Computed properties of ZrTiCr2C4 (C2/m)

This crystal was derived from ZrTiMo2C4 (C2/m; itself made from TiVC2 by substitution) by replacing Mo by Cr.

r2SCAN: meta-GGA DFT (VASP), gave the structure
PBEsol: plane-wave DFT (VASP), relaxed for itself
PET-OMat-S: machine-learned potential, relaxed for itself

Computing times, on virtual CPUs of a shared AMD EPYC server
Method | k-points | One run
r2SCAN (VASP) | 14×14×8 | 3.2 min on 8 CPUs
PBEsol (VASP) | 14×14×8 | 2.7 min on 6 CPUs
SCAN (VASP) | 14×14×8 | 7.3 min on 6 CPUs
r2SCAN-L (VASP) | 14×14×8 | 3.2 min on 4 CPUs
PET-OMat-S | n/a | under 1 s on 1 CPU
One run is the wall time to compute the 8-atom cell from scratch, at fixed geometry with those k-points, plus any analysis of its bands, orbitals and charges, which differs between methods.

The properties listed below are for a state with no moment on Cr. The formation energy's elemental references include diamond-cubic C. The density of states is a broadened average over interpolated bands, and can be 20% or more from the value at the Fermi level itself.

Monoclinic, C2/m (No. 12), with a = 9.971 Å, b = 3.008 Å, c = 5.369 Å, β = 99.5°
C 4i (0.870, 0, 0.113), 4i (0.359, 0, 0.637)
Ti 2b (0, 1/2, 0)
Zr 2c (0, 0, 1/2)
Cr 4i (0.247, 0, 0.220)

At 0 K, PET-OMat-S finds it unstable, with imaginary vibration in a supercell of 64 atoms (down to 120i cm⁻¹).

Property | r2SCAN | PBEsol | PET-OMat-S
Formation energy (eV/atom) | −0.333 | −0.368 | −0.325
Volume per atom (Å³) | 9.93 | 9.65 | 10.07
Bulk modulus (GPa) | n/a | n/a | 219
Density of states at E_F (states/eV per atom) | 0.45 | 0.45 | n/a

It has no band gap in r2SCAN, and the states at the Fermi level are mainly Cr d.